Computed properties of CrMnP2 (P-3m1)

The starting structure is that of CrAs (P6_3/mmc), with As replaced by P and half of the Cr replaced by Mn in one ordered arrangement.

Method
We optimised the atoms and lattice with plane-wave PBE in VASP, keeping the symmetry. For comparison we relaxed it with the machine-learned potential PET-OMat-S.

Computing times, on virtual CPUs of a shared server
Method | k-points | One run
PBE (VASP) | 14×14×7 | not given
SCAN (GPAW) | 14×14×7 | 17 min on 4 CPUs
PET-OMat-S | n/a | under 1 s on 1 CPU
One run is the wall time to compute the 4-atom cell from scratch, at fixed geometry with those k-points, plus any analysis of its bands, orbitals and charges, which differs between methods.

A machine-learned potential finds that this structure, once disturbed, distorts and gains at least 103 meV per atom. The density of states is a broadened average over interpolated bands, and can be 20% or more from the value at the Fermi level itself. The formation energy's elemental references include antiferromagnetic fcc Mn and orthorhombic P. The Fermi velocity is from interpolated bands, which at times puts it 10 to 20% too low. Bulk CrMnP2 was computed with parallel spins. At its relaxed geometry under PBE, the lower of two antiparallel starts ends within 15 meV per magnetic atom, so the true order is left open.

Structure
The crystal is trigonal (P-3m1). Its primitive cell in POSCAR format:
CrMnP2
1.0
3.1455 0 0
-1.5728 2.7241 0
0 0 5.7908
P Cr Mn
2 1 1
Direct
0.3333 0.6667 0.2456
0.6667 0.3333 0.7544
0 0 0.5
0 0 0

Stability
At 0 K, PET-OMat-S finds it unstable, with imaginary vibration in a supercell of 16 atoms (down to 106i cm⁻¹).

Properties
Formation energy (eV/atom): PBE gives −0.508, PET-OMat-S gives −0.499
Spin moment per atom (μB): PBE gives 0.34
Volume per atom (Å³): PBE gives 12.41, PET-OMat-S gives 12.45
Bulk modulus (GPa): PET-OMat-S gives 153
Density of states at E_F (states/eV per atom): PBE gives 0.61
Mean Fermi velocity (10⁵ m/s): PBE gives 2.9

It has no band gap in PBE, and the states at the Fermi level are mainly Mn d and Cr d.